Relaxed structures: ReSeTe

In ReSeTe, every Re atom was replaced by Mo, W or Pt. Each began in the structure of ReSeTe, and the atoms and the lattice relaxed within its symmetry.

ReSeTe (P63mc), unstable to distortion according to a learned potential, relaxed in r2SCAN+D3(BJ) (VASP):
{"group": "P6_3mc", "cell": {"a": 3.543, "c": 12.887}, "sites": [["Re", "2b", "1/3", "2/3", 0.2434], ["Se", "2b", "1/3", "2/3", 0.6292], ["Te", "2b", "1/3", "2/3", 0.8774]]}

ReSeTe (P63mc), unstable to distortion according to a learned potential, relaxed in rev-vdW-DF2 (VASP) (doubtful: it relaxed to a cell whose proportions differ from the given one's by over 8%):
{"group": "P6_3mc", "cell": {"a": 3.385, "c": 13.452}, "sites": [["Re", "2b", "1/3", "2/3", 0.2413], ["Se", "2b", "1/3", "2/3", 0.6237], ["Te", "2b", "1/3", "2/3", 0.885]]}

MoSeTe (P63mc), relaxed in r2SCAN+D3(BJ) (VASP):
{"group": "P6_3mc", "cell": {"a": 3.418, "c": 13.499}, "sites": [["Mo", "2b", "1/3", "2/3", 0.2437], ["Se", "2b", "1/3", "2/3", 0.6251], ["Te", "2b", "1/3", "2/3", 0.8812]]}

WSeTe (P63mc), relaxed in r2SCAN+D3(BJ) (VASP):
{"group": "P6_3mc", "cell": {"a": 3.414, "c": 13.568}, "sites": [["Se", "2b", "1/3", "2/3", 0.6251], ["Te", "2b", "1/3", "2/3", 0.881], ["W", "2b", "1/3", "2/3", 0.2438]]}

PtSeTe (P63mc), relaxed in r2SCAN+D3(BJ) (VASP):
{"group": "P6_3mc", "cell": {"a": 3.751, "c": 11.421}, "sites": [["Pt", "2b", "1/3", "2/3", 0.2484], ["Se", "2b", "1/3", "2/3", 0.6189], ["Te", "2b", "1/3", "2/3", 0.8827]]}

PtSeTe (P63mc), relaxed in rev-vdW-DF2 (VASP):
{"group": "P6_3mc", "cell": {"a": 3.739, "c": 11.465}, "sites": [["Pt", "2b", "1/3", "2/3", 0.2466], ["Se", "2b", "1/3", "2/3", 0.6159], ["Te", "2b", "1/3", "2/3", 0.8875]]}

WSeTe (P63mc), held on the lattice of ReSeTe, relaxed in r2SCAN+D3(BJ) (VASP):
{"group": "P6_3mc", "cell": {"a": 3.542, "c": 12.891}, "sites": [["Se", "2b", "1/3", "2/3", 0.6227], ["Te", "2b", "1/3", "2/3", 0.8836], ["W", "2b", "1/3", "2/3", 0.2437]]}

WSeTe (P63mc), held on the lattice of ReSeTe, relaxed in rev-vdW-DF2 (VASP) (doubtful: it relaxed to a cell whose proportions differ from the given one's by over 8%):
{"group": "P6_3mc", "cell": {"a": 3.385, "c": 13.451}, "sites": [["Se", "2b", "1/3", "2/3", 0.6217], ["Te", "2b", "1/3", "2/3", 0.8846], ["W", "2b", "1/3", "2/3", 0.2437]]}
